Monoclinic BAl2AsSb2 from first principles

BAl2AsSb2 was built from GaAl2AsSb2 (Cm; itself made from AlSb by substitution) by replacing Ga by B.

How was it computed?
The geometry is from PBEsol (our DFT code, 420 eV cutoff) under symmetry constraints. Single-point runs followed with the hybrid HSE06@PBE (GPAW). Values from the machine-learned potential MACE-MPA-0 follow a separate relaxation.

Computing times, on virtual CPUs of a shared Intel Xeon (Granite Rapids) server
Method | k-points | One run
PBEsol (our DFT code) | 7×7×5 | 76 s on 1 CPU
HSE06@PBE (GPAW) | 4×4×3 | not given
MACE-MPA-0 | n/a | under 1 s on 1 CPU
One run is the wall time to compute the 6-atom cell from scratch, at fixed geometry with those k-points, plus any analysis of its bands, orbitals and charges, which differs between methods.

The HSE06@PBE k-mesh misses a band edge, which was reached by a step of 0.18 eV along the PBEsol bands.

Where are the atoms?
The crystal is monoclinic (Cm). Its primitive cell in JSON:
{"lattice_angstrom": [[6.6923, -1.9897, -0.052], [6.6923, 1.9897, -0.052], [-2.4737, 0.0, 5.2076]], "species": ["Al", "Al", "B", "As", "Sb", "Sb"], "fractional": [[0.9938, 0.9938, 0.0089], [0.3294, 0.3294, 0.305], [0.6756, 0.6756, 0.6896], [0.8158, 0.8158, 0.0408], [0.5154, 0.5154, 0.7395], [0.17, 0.17, 0.4662]]}

What is known of its stability?
At 0 K, PBEsol finds no imaginary vibration at the zone centre. In PBEsol it is unstable against its elements.

What does the calculation predict?
Property | PBEsol | HSE06@PBE | MACE-MPA-0
Band gap (eV) | 0.26 | 0.89 | n/a
Formation energy (eV/atom) | 0.030 | n/a | 0.004
Volume per atom (Å³) | 23.03 | n/a | 23.47
Bulk modulus (GPa) | 72 | n/a | 69